Relaxed structures: Bi3Te2S

The amount of Se in Bi3Te2S was varied, by putting it in place of one Te atom (6-fold site) in cells of 48 and 12 atoms. In each cell the atoms and the lattice relaxed.

Bi3Te2S (P-3m1), relaxed in rVV10 (our DFT code):
{"group": "P-3m1", "cell": {"a": 4.415, "c": 23.776}, "sites": [["Bi", "2c", 0, 0, 0.1007], ["Bi", "2d", "1/3", "2/3", 0.4636], ["Bi", "2d", "1/3", "2/3", 0.7226], ["S", "2d", "1/3", "2/3", 0.9512], ["Te", "2c", 0, 0, 0.3533], ["Te", "2d", "1/3", "2/3", 0.1903]]}

Bi3Te2S (P-3m1), relaxed in BEEF-vdW (VASP):
{"group": "P-3m1", "cell": {"a": 4.4, "c": 25.099}, "sites": [["Bi", "2c", 0, 0, 0.1103], ["Bi", "2d", "1/3", "2/3", 0.4655], ["Bi", "2d", "1/3", "2/3", 0.721], ["S", "2d", "1/3", "2/3", 0.9383], ["Te", "2c", 0, 0, 0.3505], ["Te", "2d", "1/3", "2/3", 0.1957]]}

Bi3Te2S (P-3m1), relaxed in LDA (SIESTA):
{"group": "P-3m1", "cell": {"a": 4.306, "c": 22.712}, "sites": [["Bi", "2c", 0, 0, 0.0975], ["Bi", "2d", "1/3", "2/3", 0.4622], ["Bi", "2d", "1/3", "2/3", 0.7233], ["S", "2d", "1/3", "2/3", 0.9582], ["Te", "2c", 0, 0, 0.3556], ["Te", "2d", "1/3", "2/3", 0.1879]]}

Se substituting for Te (6-fold site) in Bi3Te2S (P-3m1), 6.25% Se, relaxed in r2SCAN+D3(BJ) (our DFT code):
{"group": "P3m1", "cell": {"a": 8.624, "c": 23.828}, "sites": [["Bi", "1a", 0, 0, 0.2776], ["Bi", "1a", 0, 0, 0.5358], ["Bi", "1b", "1/3", "2/3", 0.466], ["Bi", "1b", "1/3", "2/3", 0.7213], ["Bi", "1c", "2/3", "1/3", 0.1031], ["Bi", "1c", "2/3", "1/3", 0.8957], ["Bi", "3d", 0.1639, 0.3278, 0.8939], ["Bi", "3d", 0.1668, 0.3335, 0.1026], ["Bi", "3d", 0.326, 0.163, 0.7263], ["Bi", "3d", 0.3343, 0.1671, 0.465], ["Bi", "3d", 0.5, 0, 0.2769], ["Bi", "3d", 0.5005, 0.001, 0.5368], ["S", "1a", 0, 0, 0.0515], ["S", "1b", "1/3", "2/3", 0.9434], ["S", "3d", 0.3318, 0.1659, 0.9467], ["S", "3d", 0.5001, 0.0002, 0.0514], ["Se", "1a", 0, 0, 0.81], ["Te", "1b", "1/3", "2/3", 0.1907], ["Te", "1c", "2/3", "1/3", 0.3514], ["Te", "1c", "2/3", "1/3", 0.6551], ["Te", "3d", 0.0003, 0.5001, 0.8084], ["Te", "3d", 0.1654, 0.3309, 0.649], ["Te", "3d", 0.1669, 0.3338, 0.3517], ["Te", "3d", 0.3326, 0.1663, 0.1908]]}

Se substituting for Te (6-fold site) in Bi3Te2S (P-3m1), 6.25% Se, relaxed in rVV10 (our DFT code):
{"group": "P3m1", "cell": {"a": 8.814, "c": 23.685}, "sites": [["Bi", "1a", 0, 0, 0.2778], ["Bi", "1a", 0, 0, 0.5369], ["Bi", "1b", "1/3", "2/3", 0.4651], ["Bi", "1b", "1/3", "2/3", 0.7212], ["Bi", "1c", "2/3", "1/3", 0.0998], ["Bi", "1c", "2/3", "1/3", 0.8988], ["Bi", "3d", 0.1639, 0.3278, 0.8967], ["Bi", "3d", 0.1668, 0.3337, 0.0996], ["Bi", "3d", 0.3263, 0.1631, 0.7257], ["Bi", "3d", 0.3342, 0.1671, 0.4642], ["Bi", "3d", 0.5, 0.0001, 0.2775], ["Bi", "3d", 0.5005, 0.001, 0.5379], ["S", "1a", 0, 0, 0.0477], ["S", "1b", "1/3", "2/3", 0.9475], ["S", "3d", 0.0005, 0.5002, 0.0473], ["S", "3d", 0.3314, 0.1657, 0.9506], ["Se", "1a", 0, 0, 0.8104], ["Te", "1b", "1/3", "2/3", 0.1899], ["Te", "1c", "2/3", "1/3", 0.3538], ["Te", "1c", "2/3", "1/3", 0.6523], ["Te", "3d", 0.1656, 0.3312, 0.647], ["Te", "3d", 0.1668, 0.3335, 0.3539], ["Te", "3d", 0.3337, 0.1668, 0.1898], ["Te", "3d", 0.5001, 0.0002, 0.8094]]}

Se substituting for Te (6-fold site) in Bi3Te2S (P-3m1), 6.25% Se, relaxed in BEEF-vdW (VASP):
{"group": "P3m1", "cell": {"a": 8.779, "c": 25.02}, "sites": [["Bi", "1a", 0, 0, 0.2793], ["Bi", "1a", 0, 0, 0.5349], ["Bi", "1b", "1/3", "2/3", 0.4668], ["Bi", "1b", "1/3", "2/3", 0.7193], ["Bi", "1c", "2/3", "1/3", 0.1095], ["Bi", "1c", "2/3", "1/3", 0.8892], ["Bi", "3d", 0.164, 0.3279, 0.8875], ["Bi", "3d", 0.1667, 0.3335, 0.1093], ["Bi", "3d", 0.3264, 0.1632, 0.7241], ["Bi", "3d", 0.3342, 0.1671, 0.4659], ["Bi", "3d", 0.5, 0, 0.279], ["Bi", "3d", 0.5005, 0.0009, 0.5357], ["S", "1a", 0, 0, 0.0603], ["S", "1b", "1/3", "2/3", 0.935], ["S", "3d", 0, 0.5, 0.0602], ["S", "3d", 0.3312, 0.1656, 0.9381], ["Se", "1a", 0, 0, 0.8052], ["Te", "1b", "1/3", "2/3", 0.1952], ["Te", "1c", "2/3", "1/3", 0.351], ["Te", "1c", "2/3", "1/3", 0.6551], ["Te", "3d", 0.1656, 0.3311, 0.6495], ["Te", "3d", 0.1667, 0.3335, 0.3511], ["Te", "3d", 0.3334, 0.1667, 0.1952], ["Te", "3d", 0.5003, 0.0006, 0.804]]}

Se substituting for Te (6-fold site) in Bi3Te2S (P-3m1), 6.25% Se, relaxed in r2SCAN+D3(BJ)-ATM (our DFT code):
{"group": "P3m1", "cell": {"a": 8.63, "c": 23.96}, "sites": [["Bi", "1a", 0, 0, 0.2771], ["Bi", "1a", 0, 0, 0.5357], ["Bi", "1b", "1/3", "2/3", 0.4661], ["Bi", "1b", "1/3", "2/3", 0.7216], ["Bi", "1c", "2/3", "1/3", 0.1034], ["Bi", "1c", "2/3", "1/3", 0.8954], ["Bi", "3d", 0.1639, 0.3278, 0.8933], ["Bi", "3d", 0.1668, 0.3335, 0.1032], ["Bi", "3d", 0.326, 0.163, 0.7264], ["Bi", "3d", 0.3342, 0.1671, 0.4652], ["Bi", "3d", 0.5, 0, 0.2768], ["Bi", "3d", 0.5004, 0.0009, 0.5366], ["S", "1a", 0, 0, 0.0524], ["S", "1b", "1/3", "2/3", 0.9425], ["S", "3d", 0.0001, 0.5001, 0.0522], ["S", "3d", 0.3314, 0.1657, 0.946], ["Se", "1a", 0, 0, 0.8097], ["Te", "1b", "1/3", "2/3", 0.1909], ["Te", "1c", "2/3", "1/3", 0.3509], ["Te", "1c", "2/3", "1/3", 0.6556], ["Te", "3d", 0.1656, 0.3312, 0.6496], ["Te", "3d", 0.1667, 0.3335, 0.3511], ["Te", "3d", 0.3333, 0.1667, 0.1909], ["Te", "3d", 0.5002, 0.0005, 0.8083]]}

Se substituting for Te (6-fold site) in Bi3Te2S (P-3m1), 6.25% Se, relaxed in HSE06+D3(BJ) (our DFT code):
{"group": "P3m1", "cell": {"a": 8.491, "c": 23.068}, "sites": [["Bi", "1a", 0, 0, 0.2799], ["Bi", "1a", 0, 0, 0.5369], ["Bi", "1b", "1/3", "2/3", 0.4652], ["Bi", "1b", "1/3", "2/3", 0.7192], ["Bi", "1c", "2/3", "1/3", 0.1026], ["Bi", "1c", "2/3", "1/3", 0.8964], ["Bi", "3d", 0, 0.5, 0.2794], ["Bi", "3d", 0.1638, 0.3276, 0.894], ["Bi", "3d", 0.1668, 0.3336, 0.1024], ["Bi", "3d", 0.3255, 0.1628, 0.7236], ["Bi", "3d", 0.3342, 0.1671, 0.4638], ["Bi", "3d", 0.5009, 0.0017, 0.5381], ["S", "1a", 0, 0, 0.0498], ["S", "1b", "1/3", "2/3", 0.9449], ["S", "3d", 0.0004, 0.5002, 0.0495], ["S", "3d", 0.3316, 0.1658, 0.9487], ["Se", "1a", 0, 0, 0.8088], ["Te", "1b", "1/3", "2/3", 0.1919], ["Te", "1c", "2/3", "1/3", 0.356], ["Te", "1c", "2/3", "1/3", 0.6503], ["Te", "3d", 0.1657, 0.3314, 0.6444], ["Te", "3d", 0.1669, 0.3337, 0.3562], ["Te", "3d", 0.3333, 0.1667, 0.1919], ["Te", "3d", 0.5003, 0.0005, 0.8072]]}

Se substituting for Te (6-fold site) in Bi3Te2S (P-3m1), 6.25% Se, relaxed in LDA (SIESTA):
{"group": "P3m1", "cell": {"a": 8.601, "c": 22.619}, "sites": [["Bi", "1a", 0, 0, 0.2772], ["Bi", "1a", 0, 0, 0.5382], ["Bi", "1b", "1/3", "2/3", 0.464], ["Bi", "1b", "1/3", "2/3", 0.7225], ["Bi", "1c", "2/3", "1/3", 0.0966], ["Bi", "1c", "2/3", "1/3", 0.9026], ["Bi", "3d", 0.1638, 0.3276, 0.9], ["Bi", "3d", 0.1669, 0.3337, 0.0962], ["Bi", "3d", 0.3253, 0.1627, 0.7264], ["Bi", "3d", 0.3342, 0.1671, 0.4626], ["Bi", "3d", 0.5, 0, 0.2765], ["Bi", "3d", 0.5008, 0.0017, 0.5395], ["S", "1a", 0, 0, 0.0405], ["S", "1b", "1/3", "2/3", 0.9543], ["S", "3d", 0.0004, 0.5002, 0.0401], ["S", "3d", 0.3315, 0.1658, 0.9578], ["Se", "1a", 0, 0, 0.8129], ["Te", "1b", "1/3", "2/3", 0.1874], ["Te", "1c", "2/3", "1/3", 0.3559], ["Te", "1c", "2/3", "1/3", 0.6504], ["Te", "3d", 0.1658, 0.3316, 0.6447], ["Te", "3d", 0.167, 0.3341, 0.3562], ["Te", "3d", 0.333, 0.1665, 0.1873], ["Te", "3d", 0.5003, 0.0005, 0.8119]]}

Se substituting for Te (6-fold site) in Bi3Te2S (P-3m1), 25% Se, relaxed in r2SCAN+D3(BJ) (our DFT code) (doubtful):
12
Lattice="2.141 -3.7082 0 2.141 3.7082 0 0 0 23.7659" pbc="T T T"
S 2.141 -1.236 1.149
Bi 0 0 2.388
Te 2.141 1.236 4.496
Bi 2.141 -1.236 6.567
Te 0 0 8.355
Bi 2.141 1.236 11.118
Bi 2.141 -1.236 12.828
Te 0 0 15.613
Bi 2.141 1.236 17.396
Se 2.141 -1.236 19.22
Bi 0 0 21.107
S 2.141 1.236 22.359

Se substituting for Te (6-fold site) in Bi3Te2S (P-3m1), 25% Se, relaxed in rVV10 (our DFT code):
12
Lattice="2.1879 -3.7895 0 2.1879 3.7895 0 0 0 23.5957" pbc="T T T"
S 2.188 -1.263 1.046
Bi 0 0 2.301
Te 2.188 1.263 4.448
Bi 2.188 -1.263 6.543
Te 0 0 8.363
Bi 2.188 1.263 11.023
Bi 2.188 -1.263 12.766
Te 0 0 15.436
Bi 2.188 1.263 17.253
Se 2.188 -1.263 19.094
Bi 0 0 21.017
S 2.188 1.263 22.284

Se substituting for Te (6-fold site) in Bi3Te2S (P-3m1), 25% Se, relaxed in BEEF-vdW (VASP):
12
Lattice="2.1799 -3.7756 0 2.1799 3.7756 0 0 0 24.95" pbc="T T T"
S 2.18 -1.259 1.433
Bi 0 0 2.678
Te 2.18 1.259 4.836
Bi 2.18 -1.259 6.949
Te 0 0 8.76
Bi 2.18 1.259 11.694
Bi 2.18 -1.259 13.439
Te 0 0 16.388
Bi 2.18 1.259 18.195
Se 2.18 -1.259 20.063
Bi 0 0 22.003
S 2.18 1.259 23.262

Se substituting for Te (6-fold site) in Bi3Te2S (P-3m1), 25% Se, relaxed in r2SCAN+D3(BJ)-ATM (our DFT code):
12
Lattice="2.1427 -3.7113 0 2.1427 3.7113 0 0 0 23.8936" pbc="T T T"
S 2.143 -1.237 1.173
Bi 0 0 2.413
Te 2.143 1.237 4.524
Bi 2.143 -1.237 6.598
Te 0 0 8.385
Bi 2.143 1.237 11.183
Bi 2.143 -1.237 12.893
Te 0 0 15.709
Bi 2.143 1.237 17.492
Se 2.143 -1.237 19.32
Bi 0 0 21.21
S 2.143 1.237 22.462

Se substituting for Te (6-fold site) in Bi3Te2S (P-3m1), 25% Se, relaxed in HSE06+D3(BJ) (our DFT code):
12
Lattice="2.1113 -3.6569 0 2.1113 3.6569 0 0 0 22.8837" pbc="T T T"
S 2.111 -1.219 1.064
Bi 0 0 2.294
Te 2.111 1.219 4.372
Bi 2.111 -1.219 6.406
Te 0 0 8.184
Bi 2.111 1.219 10.682
Bi 2.111 -1.219 12.388
Te 0 0 14.898
Bi 2.111 1.219 16.671
Se 2.111 -1.219 18.46
Bi 0 0 20.318
S 2.111 1.219 21.565

Se substituting for Te (6-fold site) in Bi3Te2S (P-3m1), 25% Se, relaxed in LDA (SIESTA):
12
Lattice="2.1364 -3.7003 0 2.1364 3.7003 0 0 0 22.5238" pbc="T T T"
S 2.136 -1.233 0.84
Bi 0 0 2.127
Te 2.136 1.233 4.197
Bi 2.136 -1.233 6.233
Te 0 0 8.041
Bi 2.136 1.233 10.49
Bi 2.136 -1.233 12.22
Te 0 0 14.682
Bi 2.136 1.233 16.485
Se 2.136 -1.233 18.275
Bi 0 0 20.131
S 2.136 1.233 21.423
